Crystal record: Y2RhGa3 (P63/mmc)

The starting structure is a calculated one from the Alexandria database (agm002276457).

Our DFT code relaxed the cell in r2SCAN, with our DFT code's soft PAW datasets, plane waves to 500 eV, Gaussian smearing of 0.1 eV. That geometry also served for the hybrid HSE06 (our DFT code). A copy was also relaxed with PBEsol (our DFT code) and the machine-learned potential PET-OMAD-S.

Computing times, on virtual CPUs of a shared AMD EPYC server
Method | k-points | One run
r2SCAN (our DFT code) | 6×6×4 | 55 s on 1 CPU
r2SCAN (VASP) | 6×6×4 | not given
PBEsol (our DFT code) | 6×6×4 | 27 s on 1 CPU
r2SCAN+rVV10 (our DFT code) | 6×6×4 | 35 s on 1 CPU
HSE06 (our DFT code) | 6×6×4 | 64 s on 6 CPUs
PET-OMAD-S | n/a | under 1 s on 1 CPU
PBEsol+DMFT (w2dynamics) | 8×8×4 | not given
One run is the wall time to compute the 12-atom cell from scratch, at fixed geometry with those k-points, plus any analysis of its bands, orbitals and charges, which differs between methods. DMFT's k-points and times are for primitive cells, which can have fewer atoms, and one run covers its bands and all the iterations of its loop.

HSE06 tends to make a metal's bands too wide and its moments too large, so a GGA is often nearer to measurement. The density of states is a broadened average over interpolated bands, and can be 20% or more from the value at the Fermi level itself.

{"space_group": "P63/mmc (No. 194)", "abc_angstrom": [5.488, 5.488, 8.589], "angles": [90, 90, 120], "sites": [["Ga", "6h", 0.3291, 0.1645, 0.25], ["Y", "4f", 0.3333, 0.6667, 0.0527], ["Rh", "2a", 0, 0, 0]]}

Property | r2SCAN | HSE06 | PBEsol | PET-OMAD-S
Formation energy (eV/atom) | −0.813 | n/a | −0.784 | −0.795
Volume per atom (Å³) | 18.67 | n/a | 18.22 | 18.11
Bulk modulus (GPa) | n/a | n/a | 105 | 94
Density of states within 0.4 eV of E_F (states/eV per atom) | 0.57 | 0.43 | 0.64 | n/a
Shear modulus (GPa) | n/a | n/a | 61 | 55
Debye temperature from elasticity (K) | n/a | n/a | 360 | 341
Highest phonon at Γ (cm⁻¹) | n/a | n/a | 253 | 235

It has no band gap in r2SCAN. It has none in HSE06 either. Dynamical mean-field theory (PBEsol+DMFT in w2dynamics; U = 4.5 eV and J = 0.67 eV on Rh d) describes the paramagnet at 600 K. Such results depend on U and J. The paramagnet is a Fermi liquid. It has a mass enhancement of 1.0 and no large unscreened d moment.

At 0 K, PBEsol finds no imaginary vibration at the zone centre.